Monoclinic ZnAlInS2Te2 from first principles

ZnAlInS2Te2 was modelled from CdGa2S2Te2 (C2; itself made from CdGa2S4 by substitution) by replacing 50% of the Ga by Al in an ordered pattern, then replacing Ga by In, then replacing Cd by Zn.

The geometry is from r2SCAN (VASP, 450 eV cutoff) under symmetry constraints. Single-point runs followed with the hybrid HSE06@PBE (GPAW). Values from PBEsol (VASP) follow a separate relaxation.

Computing times, on virtual CPUs of a shared Intel Xeon server
Method | k-points | One run
r2SCAN (VASP) | 5×5×6 | not given
r2SCAN (GPAW) | 5×5×6 | 6.1 min on 4 CPUs
PBEsol (VASP) | 5×5×6 | not given
mBJ (VASP) | 5×5×6 | not given
HSE06@PBE (GPAW) | 3×3×4 | 2.2 min on 2 CPUs
One run is the wall time to compute the 7-atom cell from scratch, at fixed geometry with those k-points, plus any analysis of its bands, orbitals and charges, which differs between methods.

Spin-orbit coupling is left out of the properties listed below, though the crystal holds Te. The formation energy's elemental references include the S8 molecule.

The crystal is monoclinic (C2). Its primitive cell in POSCAR format:
ZnAlInS2Te2
1.0
4.0712 -5.5188 -0.0016
4.0712 5.5188 -0.0016
-4.0673 0 4.3231
S Al In Zn Te
2 1 1 1 2
Direct
0.6439 0.913 0.0409
0.087 0.3561 0.9591
0.7663 0.2337 0.5
0.4937 0.5063 0
0.9847 0.0153 0
0.9177 0.6433 0.5264
0.3567 0.0823 0.4736

Al has 2 S at 2.27 and 2 Te at 2.60 Å; Zn has 2 S at 2.38 and 2 Te at 2.65 Å; In has 2 S at 2.54 and 2 Te at 2.78 Å.

At 0 K, PBEsol finds no imaginary vibration at the zone centre.

Property | Method and value
Band gap (eV) | r2SCAN gives 1.39, HSE06@PBE gives 1.72, PBEsol gives 0.90
Formation energy (eV/atom) | r2SCAN gives −0.746, PBEsol gives −0.565
Volume per atom (Å³) | r2SCAN gives 27.74, PBEsol gives 26.84
Harmonic-mean hole mass (m_e) | PBEsol gives 0.29
Highest TO phonon at Γ (cm⁻¹) | PBEsol gives 429

In r2SCAN the gap is nearly direct; the valence edge is mainly Te p.